Pt2Ag3 (I4/mmm)

This crystal was built from Pt2Pd3 (I4/mmm) by replacing Pd by Ag.

How was it computed?
The geometry is from PBEsol (our DFT code, 420 eV cutoff) under symmetry constraints. Values from the hybrid HSE06 (our DFT code), the machine-learned potential MACE-MPA-0 and r2SCAN (our DFT code) follow a separate relaxation.

Computing times, on virtual CPUs of a shared AMD EPYC server
Method | k-points | One run
PBEsol (our DFT code) | 14×14×14 | 76 s on 1 CPU
r2SCAN (our DFT code) | 14×14×14 | 67 s on 1 CPU
OFR2 (VASP) | 14×14×14 | not given
HSE06 (our DFT code) | 11×11×11 | 64 s on 16 CPUs
MACE-MPA-0 | n/a | 1 s on 1 CPU
One run is the wall time to compute the 5-atom cell from scratch, at fixed geometry with those k-points, plus any analysis of its bands, orbitals and charges, which differs between methods.

HSE06 tends to make a metal's bands too wide and its moments too large, so a GGA is often nearer to measurement. The density of states is a broadened average over interpolated bands, and can be 20% or more from the value at the Fermi level itself.

Where are the atoms?
The crystal is tetragonal (I4/mmm). Its primitive cell in extended XYZ format, in Å:
5
Lattice="0 -2.7811 0 -2.7811 0 0 1.3905 -1.3905 -10.2402" pbc="T T T"
Ag 0 0 0
Ag -1.391 -1.391 -6.17
Ag 0 -2.781 -4.07
Pt -1.391 -1.391 -2.044
Pt 0 -2.781 -8.197

What is known of its stability?
At 0 K, PBEsol finds no imaginary vibration at the zone centre. In PBEsol it is unstable against its elements.

What does the calculation predict?
Property | PBEsol | HSE06 | MACE-MPA-0 | r2SCAN
Formation energy (eV/atom) | 0.026 | −0.008 | 0.019 | −0.006
Volume per atom (Å³) | 15.84 | 16.42 | 16.82 | 16.31
Bulk modulus (GPa) | 175 | 144 | 126 | 157
Density of states at E_F (states/eV per atom) | 0.50 | 0.31 | n/a | 0.41
Shear modulus (GPa) | 49 | 44 | 42 | 44
Debye temperature from elasticity (K) | 242 | 230 | 226 | 230
Highest phonon at Γ (cm⁻¹) | 185 | 173 | 154 | 175

It has no band gap in PBEsol, and the states at the Fermi level are mainly Pt d. It has none in HSE06 either.